Relaxed structures: W3Mo

Films of W3Mo with (010) faces were cut to different thicknesses. Each has the bulk's composition, and bare surfaces. Indices refer to the conventional cell of the ordered crystal (Immm). On the cubic axes of the simpler crystal in which Mo and W aren't told apart, (010) is of the type {110}. The in-plane lattice was held at the bulk's, and all atoms relaxed.

W3Mo (Immm), relaxed in PBE (VASP):
{"group": "Immm", "cell": {"a": 3.179, "b": 4.501, "c": 8.988}, "sites": [["Mo", "2d", 0, 0.5, 0], ["W", "2b", 0, 0.5, 0.5], ["W", "4i", 0, 0, 0.25]]}

The (010) surface of W3Mo (Immm), 4.5 Å film, relaxed in PBE (VASP):
8
Lattice="8.9881 0 0 0 3.1788 0 0 0 15.2503" pbc="T T F"
Mo 0 0 6.57
W 4.494 0 6.612
W 2.25 1.589 6.593
W 6.738 1.589 6.593
W 0 1.589 8.638
W 2.244 0 8.657
W 6.744 0 8.657
Mo 4.494 1.589 8.68

The (010) surface of W3Mo (Immm), 6.8 Å film, relaxed in PBE (VASP):
12
Lattice="8.9881 0 0 0 3.1788 0 0 0 17.5007" pbc="T T F"
Mo 0 0 6.579
W 4.494 0 6.573
W 2.252 1.589 6.577
W 6.736 1.589 6.577
W 2.251 0 8.75
W 6.738 0 8.75
W 0 1.589 8.75
Mo 4.494 1.589 8.75
Mo 0 0 10.922
W 4.494 0 10.928
W 2.252 1.589 10.924
W 6.736 1.589 10.924

The (010) surface of W3Mo (Immm), 9.0 Å film, relaxed in PBE (VASP):
16
Lattice="8.9881 0 0 0 3.1788 0 0 0 19.751" pbc="T T F"
Mo 0 0 6.566
W 4.494 0 6.581
W 2.257 1.589 6.574
W 6.731 1.589 6.574
W 2.249 0 8.745
W 6.739 0 8.745
W 0 1.589 8.725
Mo 4.494 1.589 8.755
Mo 0 0 10.996
W 4.494 0 11.026
W 2.245 1.589 11.006
W 6.743 1.589 11.006
W 2.237 0 13.177
W 6.751 0 13.177
W 0 1.589 13.17
Mo 4.494 1.589 13.185
